Monoclinic Si3GeS4 from first principles

This crystal was built from SiSe (Imma) by replacing Se by S, then replacing 25% of the Si by Ge in an ordered pattern.

Method
We optimised the atoms and lattice with plane-wave HSE06+D3 in VASP, keeping the symmetry. We then ran G0W0@r2SCAN (VASP) and SCAN (VASP) on the result. For comparison we relaxed it with r2SCAN+D3(BJ) (VASP).

Computing times, on virtual CPUs of a shared Intel Xeon server
Method | k-points | One run
HSE06+D3 (VASP) | 3×3×3 | 4.4 min on 12 CPUs
r2SCAN+D3(BJ) (VASP) | 7×7×7 | 3.7 min on 4 CPUs
SCAN (VASP) | 7×7×7 | 6.3 min on 1 CPU
G0W0@r2SCAN (VASP) | 3×3×3 | 24 min on 16 CPUs
evGW0@r2SCAN (VASP) | 2×2×2 | 11 min on 8 CPUs
One run is the wall time to compute the 8-atom cell from scratch, at fixed geometry with those k-points, plus any analysis of its bands, orbitals and charges, which differs between methods. Semilocal runs correct the energies, forces and stresses of HSE06+D3 (VASP) for a coarse k-mesh, and a single run's time leaves them out.

A machine-learned potential finds that this structure, once disturbed, distorts and gains at least 19 meV per atom. The G0W0@r2SCAN gap is rough, as its basis and k-mesh aren't fully converged. The formation energy's elemental references include the S8 molecule. HSE06+D3 (VASP): In tests on layered crystals, this functional mostly had a layer's own lattice within 1%, but put the layers 2 to 3% too far apart. The HSE06+D3 k-mesh is coarse, which can put its gap about 0.05 eV off.

Properties
Property | Method and value
Band gap (eV) | HSE06+D3 gives 0.98, G0W0@r2SCAN gives 1.31, r2SCAN+D3(BJ) gives 0.43, SCAN gives 0.46
Formation energy (eV/atom) | r2SCAN+D3(BJ) gives −0.472
Volume per atom (Å³) | HSE06+D3 gives 24.90, r2SCAN+D3(BJ) gives 24.17
Harmonic-mean hole mass (m_e) | r2SCAN+D3(BJ) gives 0.35

In HSE06+D3 the gap is nearly direct in this ordered cell; the valence edge is mainly S p and Si p. The self-consistent evGW0@r2SCAN in the program VASP gives a band gap of 1.22 eV.

Structure
The crystal is monoclinic, C2 (No. 5), with a = 5.189 Å, b = 15.037 Å, c = 5.188 Å, β = 100.2°. Its sites are Ge 2b (0, 0.4153, 1/2); Si 2a (0, 0.9209, 0), 4c (0.256, 0.3302, 0.244); S 2b (0, 0.7397, 1/2), 2a (0, 0.2398, 0), 4c (0.244, 0.0119, 0.244).